Computed properties of TiMo2Pt (Ama2)

The starting structure is that of Mo3Pt (Pm-3n), with 1/3 of the Mo replaced by Ti in one ordered arrangement.

Structure relaxed by r2SCAN in our DFT code. Also run on that structure: the hybrid HSE06 (our DFT code). Relaxed separately: PBEsol (our DFT code) and the machine-learned potential PET-MAD-S 1.6.

Computing times, on virtual CPUs of a shared Intel Xeon server
Method | k-points | One run
r2SCAN (our DFT code) | 7×7×7 | 1.8 min on 1 CPU
r2SCAN (GPAW) | 7×7×7 | not given
PBEsol (our DFT code) | 7×7×7 | 1.7 min on 1 CPU
OFR2 (VASP) | 7×7×7 | not given
LAK (VASP) | 7×7×7 | not given
HSE06 (our DFT code) | 6×6×6 | 2.8 min on 4 CPUs
PET-MAD-S 1.6 | n/a | 1.2 s on 1 CPU
One run is the wall time to compute the 8-atom cell from scratch, at fixed geometry with those k-points, plus any analysis of its bands, orbitals and charges, which differs between methods.

HSE06 tends to make a metal's bands too wide and its moments too large, so a GGA is often nearer to measurement. The density of states is a broadened average over interpolated bands, and can be 20% or more from the value at the Fermi level itself.

Property | Method and value
Formation energy (eV/atom) | r2SCAN gives −0.385, PBEsol gives −0.378, PET-MAD-S 1.6 gives −0.384
Volume per atom (Å³) | r2SCAN gives 15.55, PBEsol gives 15.25, PET-MAD-S 1.6 gives 15.53
Bulk modulus (GPa) | PBEsol gives 247, PET-MAD-S 1.6 gives 210
Density of states at E_F (states/eV per atom) | r2SCAN gives 0.92, HSE06 gives 0.65, PBEsol gives 1.00
Shear modulus (GPa) | PBEsol gives 103, PET-MAD-S 1.6 gives 80
Debye temperature from elasticity (K) | PBEsol gives 396, PET-MAD-S 1.6 gives 350
Highest phonon at Γ (cm⁻¹) | PBEsol gives 330, PET-MAD-S 1.6 gives 297

It has no band gap in r2SCAN. It has none in HSE06 either.

At 0 K, PBEsol finds no imaginary vibration in a supercell of 64 atoms.

The crystal is orthorhombic (Ama2). Its primitive cell in POSCAR format:
TiMo2Pt
1.0
4.9879 0 0
0 3.5606 3.5023
0 -3.5606 3.5023
Ti Mo Pt
2 4 2
Direct
0.25 0.7514 0.0039
0.75 0.0039 0.7514
0.25 0.2468 0.0167
0 0.4897 0.4897
0.5 0.4897 0.4897
0.75 0.0167 0.2468
0.75 0.5179 0.9838
0.25 0.9838 0.5179